Relaxed structures: BaSbSe2F

In BaSbSe2F, one Ba atom in 8 was replaced by Na or Rb. All runs used one cell of 40 atoms, in which the atoms and the lattice relaxed.

BaSbSe2F (P21/c), relaxed in r2SCAN+D4:
{"group": "P2_1/c", "cell": {"a": 14.253, "b": 6.305, "c": 6.223, "beta": 92.57}, "sites": [["Ba", "4e", 0.1044, 0.0026, 0.2629], ["F", "4e", 0.0014, 0.7481, 0.5], ["Sb", "4e", 0.3655, 0.0376, 0.75], ["Se", "4e", 0.1908, 0.5034, 0.2715], ["Se", "4e", 0.376, 0.0526, 0.3251]]}

Na substituting for Ba in BaSbSe2F (P21/c), 1 in 8, relaxed in r2SCAN+D3(BJ):
40
Lattice="6.1343 6.1821 -0.4224 6.128 -6.2102 0.0338 -6.8378 -0.5554 -14.1041" pbc="T T T"
F 2.345 1.002 -14.414
F -0.688 4.078 -14.401
F 2.352 -2.142 -14.324
F -0.695 0.985 -14.321
F -0.704 -2.117 -14.221
F -3.789 -2.132 -14.068
Na 0.85 -3.65 -13.214
Ba 3.929 -0.509 -12.937
Ba 0.861 2.573 -12.867
Ba -2.207 -0.5 -12.737
Se 0.9 -0.591 -11.582
Se -2.3 2.646 -11.614
Se -2.031 -3.552 -11.359
Se -5.238 -0.338 -11.368
Sb 7.345 -0.14 -9.298
Sb 4.311 2.479 -9.308
Sb 1.199 -0.159 -9.156
Se 0.797 2.457 -9.15
Sb 4.243 -3.714 -9.137
Se 3.867 -0.115 -9.034
Se -2.257 -0.101 -8.849
Se 0.818 -3.734 -8.606
Se 7.703 -0.498 -5.678
Se 4.632 3.166 -5.654
Se 4.619 -3.017 -5.525
Se 1.557 -0.5 -5.467
Sb 1.145 3.127 -5.458
Sb 4.207 -0.419 -5.391
Sb -1.902 -0.416 -5.181
Sb 1.16 -3.09 -5.146
Se 10.646 -0.103 -3.104
Se 7.589 2.969 -3.083
Se 7.582 -3.238 -2.948
Se 4.526 -0.11 -2.923
Ba 7.626 -0.102 -1.667
Ba 4.544 3.046 -1.694
Ba 4.58 -3.149 -1.461
Ba 1.497 -0.052 -1.49
F 3.061 1.547 -0.18
F 6.133 -4.67 -0.046

Na substituting for Ba in BaSbSe2F (P21/c), 1 in 8, relaxed in rVV10:
40
Lattice="6.1822 6.1628 -0.4705 6.1815 -6.1993 -0.0043 -6.798 -0.5434 -14.2066" pbc="T T T"
F 2.459 1.005 -14.571
F -0.599 4.073 -14.551
F 2.471 -2.13 -14.493
F -0.602 0.992 -14.461
F -0.612 -2.108 -14.364
F -3.723 -2.119 -14.191
Na 0.968 -3.632 -13.35
Ba 4.068 -0.506 -13.097
Ba 0.973 2.58 -13.003
Ba -2.116 -0.494 -12.857
Se 1.02 -0.602 -11.7
Se -2.215 2.648 -11.707
Se -5.165 -0.286 -11.458
Se -1.933 -3.533 -11.435
Sb 7.516 -0.156 -9.415
Sb 4.47 2.527 -9.374
Sb 4.404 -3.657 -9.216
Sb 1.328 -0.197 -9.216
Se 0.974 2.524 -9.237
Se 4.068 -0.168 -9.1
Se -2.117 -0.149 -8.873
Se 1 -3.627 -8.65
Se 7.694 -0.443 -5.849
Se 4.598 3.071 -5.783
Se 4.585 -3.103 -5.663
Se 1.501 -0.436 -5.589
Sb 1.127 3.077 -5.569
Sb 4.219 -0.406 -5.523
Sb -1.942 -0.394 -5.272
Sb 1.152 -3.124 -5.242
Se 10.716 -0.12 -3.225
Se 7.633 2.96 -3.172
Se 7.626 -3.232 -3.045
Se 4.545 -0.124 -2.999
Ba 4.573 3.029 -1.75
Ba 7.679 -0.103 -1.739
Ba 4.606 -3.151 -1.509
Ba 1.498 -0.051 -1.517
F 3.089 1.54 -0.198
F 6.184 -4.66 -0.076

Na substituting for Ba in BaSbSe2F (P21/c), 1 in 8, relaxed in r2SCAN+D4:
40
Lattice="6.1509 6.2047 -0.4199 6.1438 -6.2324 0.0284 -6.8544 -0.569 -14.1635" pbc="T T T"
F 2.352 0.994 -14.474
F -0.689 4.081 -14.459
F 2.361 -2.159 -14.39
F -0.696 0.977 -14.38
F -0.707 -2.134 -14.286
F -3.797 -2.15 -14.128
Na 0.855 -3.675 -13.287
Ba 3.94 -0.523 -13.001
Ba 0.865 2.57 -12.931
Ba -2.212 -0.515 -12.799
Se -2.302 2.642 -11.67
Se 0.903 -0.599 -11.64
Se -2.036 -3.58 -11.416
Se -5.252 -0.355 -11.42
Sb 7.362 -0.155 -9.35
Sb 4.32 2.472 -9.359
Sb 4.252 -3.745 -9.195
Sb 1.2 -0.174 -9.209
Se 0.786 2.439 -9.197
Se 3.864 -0.116 -9.077
Se -2.274 -0.103 -8.889
Se 0.804 -3.778 -8.637
Se 7.739 -0.51 -5.703
Se 4.661 3.194 -5.674
Se 4.647 -3.01 -5.553
Se 1.576 -0.512 -5.488
Sb 1.154 3.143 -5.46
Sb 4.222 -0.417 -5.398
Sb 1.169 -3.097 -5.15
Sb -1.901 -0.415 -5.185
Se 10.673 -0.104 -3.108
Se 7.609 2.986 -3.083
Se 7.6 -3.244 -2.952
Se 4.537 -0.112 -2.927
Ba 7.645 -0.1 -1.668
Ba 4.557 3.058 -1.693
Ba 4.591 -3.159 -1.462
Ba 1.5 -0.05 -1.49
F 3.071 1.55 -0.183
F 6.147 -4.688 -0.052

Rb substituting for Ba in BaSbSe2F (P21/c), 1 in 8, relaxed in r2SCAN+D3(BJ):
40
Lattice="6.2046 6.2761 -0.3702 6.1957 -6.2989 0.0706 -7.0156 -0.5799 -14.0618" pbc="T T T"
F -0.798 1 -14.265
F 2.267 1.015 -14.34
F -0.792 4.127 -14.333
F -3.935 -2.176 -14.037
Ba 3.861 -0.517 -12.835
Ba 0.76 2.595 -12.837
Rb 0.752 -3.698 -12.691
Ba -2.349 -0.508 -12.687
Se 0.784 -0.494 -11.473
Se -2.3 2.688 -11.504
Se -2.332 -3.598 -11.263
Se -5.42 -0.53 -11.295
Sb 7.337 -0.164 -9.161
Sb 4.232 2.455 -9.182
Sb 4.231 -3.81 -8.979
Sb 1.118 -0.15 -9.032
Se 3.79 -0.137 -8.991
Se 0.704 2.454 -8.967
Se -2.396 -0.11 -8.856
Se 0.69 -3.851 -8.705
Se 4.702 3.215 -5.551
Se 7.795 -0.522 -5.532
Se 4.691 -3.067 -5.361
Se 1.594 -0.509 -5.39
Sb 4.261 -0.467 -5.363
Sb 1.156 3.191 -5.373
Sb -1.937 -0.466 -5.21
Sb 1.163 -3.097 -5.146
Se 10.798 -0.074 -3.073
Se 7.695 3.015 -3.039
Se 4.597 -0.076 -2.921
Se 7.691 -3.272 -2.831
Ba 4.621 3.111 -1.672
Ba 7.727 -0.076 -1.636
Ba 4.631 -3.176 -1.452
Ba 1.526 -0.061 -1.498
F 6.096 -1.459 -0.166
F 9.397 -1.489 -0.242
F 3.193 1.477 -0.242
F 6.09 -4.842 -0.097

Rb substituting for Ba in BaSbSe2F (P21/c), 1 in 8, relaxed in rVV10:
40
Lattice="6.2541 6.2604 -0.4238 6.2473 -6.2874 0.046 -6.9856 -0.5478 -14.1349" pbc="T T T"
F 2.373 1.039 -14.471
F -0.71 4.144 -14.46
F -0.716 1.027 -14.377
F -3.88 -2.142 -14.128
Ba 3.989 -0.491 -12.961
Ba 0.863 2.623 -12.951
Rb 0.856 -3.657 -12.794
Ba -2.269 -0.479 -12.771
Se 0.895 -0.467 -11.557
Se -2.219 2.714 -11.574
Se -2.243 -3.558 -11.321
Se -5.36 -0.479 -11.344
Sb 7.511 -0.149 -9.233
Sb 4.39 2.527 -9.239
Se 3.994 -0.162 -9.059
Sb 1.251 -0.142 -9.065
Sb 4.383 -3.733 -9.022
Se 0.878 2.558 -9.03
Se -2.251 -0.139 -8.881
Se 0.871 -3.719 -8.741
Se 7.775 -0.459 -5.653
Se 4.654 3.119 -5.651
Se 4.644 -3.149 -5.45
Sb 4.259 -0.455 -5.484
Se 1.522 -0.447 -5.47
Sb 1.13 3.148 -5.485
Sb -1.987 -0.45 -5.291
Sb 1.137 -3.131 -5.241
Se 10.87 -0.089 -3.177
Se 7.743 3.002 -3.133
Se 4.618 -0.087 -2.989
Se 7.739 -3.272 -2.915
Ba 7.781 -0.081 -1.702
Ba 4.652 3.095 -1.731
Ba 4.658 -3.178 -1.495
Ba 1.53 -0.062 -1.522
F 9.47 -1.496 -0.302
F 3.219 1.476 -0.262
F 6.149 -1.466 -0.204
F 6.143 -4.827 -0.119

Rb substituting for Ba in BaSbSe2F (P21/c), 1 in 8, relaxed in r2SCAN+D4:
40
Lattice="6.2192 6.2982 -0.3696 6.2097 -6.321 0.0628 -7.0251 -0.5938 -14.1187" pbc="T T T"
F -0.786 4.131 -14.392
F -3.937 -2.193 -14.098
Ba 3.877 -0.532 -12.9
Ba 0.771 2.593 -12.903
Rb 0.762 -3.721 -12.751
Ba -2.346 -0.523 -12.746
Se -2.291 2.681 -11.557
Se 0.795 -0.5 -11.536
Se -2.33 -3.627 -11.319
Se -5.426 -0.545 -11.347
Sb 7.357 -0.18 -9.218
Sb 4.239 2.44 -9.235
Sb 1.119 -0.172 -9.089
Sb 4.24 -3.842 -9.037
Se 3.788 -0.147 -9.033
Se 0.696 2.429 -8.997
Se -2.41 -0.116 -8.894
Se 0.679 -3.895 -8.731
Se 7.827 -0.533 -5.561
Se 4.729 3.242 -5.575
Se 4.716 -3.062 -5.392
Se 1.612 -0.52 -5.419
Sb 4.275 -0.465 -5.374
Sb 1.164 3.207 -5.378
Sb 1.173 -3.102 -5.152
Sb -1.935 -0.464 -5.217
Se 10.821 -0.074 -3.084
Se 7.713 3.034 -3.042
Se 4.605 -0.077 -2.93
Se 7.708 -3.277 -2.841
Ba 4.632 3.124 -1.671
Ba 7.744 -0.073 -1.639
Ba 4.644 -3.185 -1.455
Ba 1.529 -0.057 -1.497
F 9.42 -1.491 -0.251
F 9.306 1.602 -0.285
F 6.108 -1.462 -0.172
F 3.204 1.481 -0.244
F 6.232 1.587 -0.207
F 6.103 -4.859 -0.104
